Crystal record: YTi2Co3 (P4/mmm)

The starting structure is a calculated one from the Alexandria database (agm005771162).

How was it computed?
The geometry is from r2SCAN (our DFT code, 500 eV cutoff) under symmetry constraints. Single-point runs followed with the hybrid HSE06 (our DFT code). Values from PBEsol (our DFT code) and the machine-learned potential MACE-MPA-0 follow a separate relaxation.

Computing times, on virtual CPUs of a shared AMD EPYC server
Method | k-points | One run
r2SCAN (our DFT code) | 12×12×4 | 47 s on 1 CPU
r2SCAN (GPAW) | 12×12×4 | not given
PBEsol (our DFT code) | 12×12×4 | 30 s on 1 CPU
r2SCAN+rVV10 (our DFT code) | 12×12×4 | 30 s on 1 CPU
HSE06 (our DFT code) | 11×11×4 | 64 s on 6 CPUs
MACE-MPA-0 | n/a | under 1 s on 1 CPU
One run is the wall time to compute the 6-atom cell from scratch, at fixed geometry with those k-points, plus any analysis of its bands, orbitals and charges, which differs between methods.

The properties listed below are for a state with no moment on Co. HSE06 tends to make a metal's bands too wide and its moments too large, so a GGA is often nearer to measurement. The density of states is a broadened average over interpolated bands, and can be 20% or more from the value at the Fermi level itself.

Where are the atoms?
data_YTi2Co3
_symmetry_space_group_name_H-M 'P4/mmm'
_symmetry_Int_Tables_number 123
_cell_length_a 2.98
_cell_length_b 2.98
_cell_length_c 9.817
_cell_angle_alpha 90
_cell_angle_beta 90
_cell_angle_gamma 90
loop_
_atom_site_label
_atom_site_fract_x
_atom_site_fract_y
_atom_site_fract_z
Ti1 0 0 0.345
Co1 0.5 0.5 0.5
Co2 0.5 0.5 0.2168
Y1 0 0 0

What is known of its stability?
At 0 K, PBEsol finds no imaginary vibration at the zone centre, though MACE-MPA-0 finds it unstable, with imaginary vibration in a supercell of 24 atoms (down to 30i cm⁻¹).

What does the calculation predict?
Property | r2SCAN | HSE06 | PBEsol | MACE-MPA-0
Formation energy (eV/atom) | −0.199 | n/a | −0.319 | −0.297
Volume per atom (Å³) | 14.53 | n/a | 14.20 | 14.97
Bulk modulus (GPa) | n/a | n/a | 153 | 125
Density of states at E_F (states/eV per atom) | 0.77 | 0.28 | 0.93 | n/a
Shear modulus (GPa) | n/a | n/a | 55 | 46
Debye temperature from elasticity (K) | n/a | n/a | 384 | 357

It has no band gap in r2SCAN. It has none in HSE06 either.